Relaxed structures: NiPtSi2

In NiPtSi2, every Pt atom was replaced by Ti, Zr or Hf. Each began in the structure of NiPtSi2, and the atoms and the lattice relaxed within its symmetry.

NiPtSi2 (Pmn21), relaxed in BEEF-vdW (VASP):
{"group": "Pmn2_1", "cell": {"a": 3.485, "b": 5.434, "c": 5.896}, "sites": [["Ni", "2a", 0, 0.2527, 0.6942], ["Pt", "2a", 0, 0.7564, 0.8139], ["Si", "2a", 0, 0.4257, 0.076], ["Si", "2a", 0, 0.9211, 0.416]]}

NiPtSi2 (Pmn21), relaxed in HISS+SOC (our DFT code):
{"group": "Pmn2_1", "cell": {"a": 3.468, "b": 5.342, "c": 5.721}, "sites": [["Ni", "2a", 0, 0.2508, 0.6929], ["Pt", "2a", 0, 0.7558, 0.8148], ["Si", "2a", 0, 0.4267, 0.0803], ["Si", "2a", 0, 0.9224, 0.412]]}

TiNiSi2 (Pmn21), relaxed in r2SCAN (our DFT code):
{"group": "Pmn2_1", "cell": {"a": 3.771, "b": 5.491, "c": 4.956}, "sites": [["Ni", "2a", 0, 0.6015, 0.8673], ["Si", "2a", 0, 0.2335, 0.1444], ["Si", "2a", 0, 0.6518, 0.3532], ["Ti", "2a", 0, 0.0873, 0.6351]]}

TiNiSi2 (Pmn21), relaxed in BEEF-vdW (VASP):
{"group": "Pmn2_1", "cell": {"a": 3.804, "b": 5.514, "c": 4.986}, "sites": [["Ni", "2a", 0, 0.6026, 0.8661], ["Si", "2a", 0, 0.2279, 0.1442], ["Si", "2a", 0, 0.6531, 0.354], ["Ti", "2a", 0, 0.0901, 0.6357]]}

TiNiSi2 (Pmn21), relaxed in HSE06 (our DFT code):
{"group": "Pmn2_1", "cell": {"a": 3.76, "b": 5.494, "c": 4.944}, "sites": [["Ni", "2a", 0, 0.5997, 0.8653], ["Si", "2a", 0, 0.2267, 0.1463], ["Si", "2a", 0, 0.6502, 0.352], ["Ti", "2a", 0, 0.0906, 0.6364]]}

TiNiSi2 (Pmn21), relaxed in HISS+SOC (our DFT code):
{"group": "Pmn2_1", "cell": {"a": 3.735, "b": 5.466, "c": 4.925}, "sites": [["Ni", "2a", 0, 0.599, 0.8657], ["Si", "2a", 0, 0.2272, 0.1461], ["Si", "2a", 0, 0.6502, 0.3521], ["Ti", "2a", 0, 0.0904, 0.636]]}

ZrNiSi2 (Pmn21), relaxed in r2SCAN (our DFT code):
{"group": "Pmn2_1", "cell": {"a": 3.84, "b": 5.687, "c": 5.212}, "sites": [["Ni", "2a", 0, 0.5989, 0.8586], ["Si", "2a", 0, 0.2521, 0.142], ["Si", "2a", 0, 0.6363, 0.3653], ["Zr", "2a", 0, 0.092, 0.6341]]}

ZrNiSi2 (Pmn21), relaxed in BEEF-vdW (VASP):
{"group": "Pmn2_1", "cell": {"a": 3.87, "b": 5.715, "c": 5.236}, "sites": [["Ni", "2a", 0, 0.6006, 0.8598], ["Si", "2a", 0, 0.2472, 0.1418], ["Si", "2a", 0, 0.6374, 0.3641], ["Zr", "2a", 0, 0.0933, 0.6344]]}

ZrNiSi2 (Pmn21), relaxed in HSE06 (our DFT code):
{"group": "Pmn2_1", "cell": {"a": 3.834, "b": 5.687, "c": 5.202}, "sites": [["Ni", "2a", 0, 0.5959, 0.8579], ["Si", "2a", 0, 0.2483, 0.1434], ["Si", "2a", 0, 0.6366, 0.3638], ["Zr", "2a", 0, 0.093, 0.6349]]}

ZrNiSi2 (Pmn21), relaxed in HISS+SOC (our DFT code):
{"group": "Pmn2_1", "cell": {"a": 3.814, "b": 5.667, "c": 5.194}, "sites": [["Ni", "2a", 0, 0.5953, 0.857], ["Si", "2a", 0, 0.2504, 0.1432], ["Si", "2a", 0, 0.6361, 0.3653], ["Zr", "2a", 0, 0.0926, 0.6346]]}

HfNiSi2 (Pmn21), relaxed in r2SCAN (our DFT code):
{"group": "Pmn2_1", "cell": {"a": 3.82, "b": 5.666, "c": 5.143}, "sites": [["Hf", "2a", 0, 0.0881, 0.6331], ["Ni", "2a", 0, 0.6019, 0.8642], ["Si", "2a", 0, 0.2503, 0.1418], ["Si", "2a", 0, 0.6389, 0.3609]]}

HfNiSi2 (Pmn21), relaxed in BEEF-vdW (VASP):
{"group": "Pmn2_1", "cell": {"a": 3.856, "b": 5.691, "c": 5.18}, "sites": [["Hf", "2a", 0, 0.0901, 0.6334], ["Ni", "2a", 0, 0.6035, 0.8637], ["Si", "2a", 0, 0.246, 0.1414], ["Si", "2a", 0, 0.6394, 0.3615]]}

HfNiSi2 (Pmn21), relaxed in HSE06 (our DFT code):
{"group": "Pmn2_1", "cell": {"a": 3.823, "b": 5.672, "c": 5.154}, "sites": [["Hf", "2a", 0, 0.0903, 0.6339], ["Ni", "2a", 0, 0.5981, 0.8618], ["Si", "2a", 0, 0.2472, 0.1429], ["Si", "2a", 0, 0.6381, 0.3614]]}

HfNiSi2 (Pmn21), relaxed in HISS+SOC (our DFT code):
{"group": "Pmn2_1", "cell": {"a": 3.799, "b": 5.649, "c": 5.134}, "sites": [["Hf", "2a", 0, 0.0897, 0.6334], ["Ni", "2a", 0, 0.5976, 0.8619], ["Si", "2a", 0, 0.2486, 0.1426], ["Si", "2a", 0, 0.6379, 0.362]]}

HfNiSi2 (Pmn21), held on the lattice of NiPtSi2, relaxed in r2SCAN (our DFT code):
{"group": "Pmn2_1", "cell": {"a": 3.484, "b": 5.367, "c": 5.814}, "sites": [["Hf", "2a", 0, 0.8821, 0.874], ["Ni", "2a", 0, 0.3844, 0.6711], ["Si", "2a", 0, 0.3686, 0.1003], ["Si", "2a", 0, 0.7599, 0.3547]]}

HfNiSi2 (Pmn21), held on the lattice of NiPtSi2, relaxed in PBEsol (our DFT code):
{"group": "Pmn2_1", "cell": {"a": 3.486, "b": 5.344, "c": 5.771}, "sites": [["Hf", "2a", 0, 0.8807, 0.8736], ["Ni", "2a", 0, 0.3824, 0.6691], ["Si", "2a", 0, 0.3681, 0.1026], ["Si", "2a", 0, 0.7639, 0.3547]]}

HfNiSi2 (Pmn21), held on the lattice of NiPtSi2, relaxed in BEEF-vdW (VASP):
{"group": "Pmn2_1", "cell": {"a": 3.486, "b": 5.433, "c": 5.896}, "sites": [["Hf", "2a", 0, 0.8863, 0.8773], ["Ni", "2a", 0, 0.3852, 0.6609], ["Si", "2a", 0, 0.3591, 0.1061], ["Si", "2a", 0, 0.7559, 0.3557]]}

HfNiSi2 (Pmn21), held on the lattice of NiPtSi2, relaxed in HSE06 (our DFT code):
{"group": "Pmn2_1", "cell": {"a": 3.476, "b": 5.376, "c": 5.761}, "sites": [["Hf", "2a", 0, 0.886, 0.8733], ["Ni", "2a", 0, 0.3867, 0.669], ["Si", "2a", 0, 0.3664, 0.1035], ["Si", "2a", 0, 0.7575, 0.3542]]}

HfNiSi2 (Pmn21), held on the lattice of NiPtSi2, relaxed in HISS+SOC (our DFT code):
{"group": "Pmn2_1", "cell": {"a": 3.467, "b": 5.342, "c": 5.722}, "sites": [["Hf", "2a", 0, 0.8884, 0.8736], ["Ni", "2a", 0, 0.3889, 0.6678], ["Si", "2a", 0, 0.365, 0.1041], ["Si", "2a", 0, 0.7533, 0.3545]]}
